V2WN3 (P3m1)

This crystal was modelled from Nb2WN3 (P3m1; itself made from NbN by substitution) by replacing Nb by V.

The DFT code relaxed the cell in PBEsol, with the DFT code's soft PAW datasets, plane waves to 420 eV, Gaussian smearing of 0.1 eV. A copy was also relaxed with the machine-learned potential PET-OMat-S.

Computing times, on virtual CPUs of a shared Intel Xeon (Granite Rapids) server
Method | k-points | One run
PBEsol | 12×12×2 | 2 min on 1 CPU
r2SCAN | 12×12×2 | 96 s on 1 CPU
PET-OMat-S | n/a | under 1 s on 1 CPU
One run is the wall time to compute the 12-atom cell from scratch, at fixed geometry with those k-points, plus any analysis of its bands, orbitals and charges, which differs between methods.

The density of states is a broadened average over interpolated bands, and can be 20% or more from the value at the Fermi level itself.

Property | Method and value
Formation energy (eV/atom) | PBEsol gives −0.708, PET-OMat-S gives −0.622
Volume per atom (Å³) | PBEsol gives 10.79, PET-OMat-S gives 11.25
Density of states within 0.4 eV of E_F (states/eV per atom) | PBEsol gives 0.64

It has no band gap in PBEsol, and the states at the Fermi level are mainly V d and W d.

At 0 K, PET-OMat-S finds it unstable against strain.

The crystal is trigonal (P3m1). Its primitive cell in extended XYZ format, in Å:
12
Lattice="2.9594 0 0 -1.4797 2.5629 0 0 0 17.0708" pbc="T T T"
N 0 1.709 1.912
N 1.48 0.854 4.592
N 0 1.709 7.753
N 1.48 0.854 10.874
N 0 1.709 13.538
N 1.48 0.854 16.25
V 0 1.709 0.052
V 1.48 0.854 2.751
V 0 1.709 11.679
V 1.48 0.854 14.402
W 0 1.709 5.776
W 1.48 0.854 8.92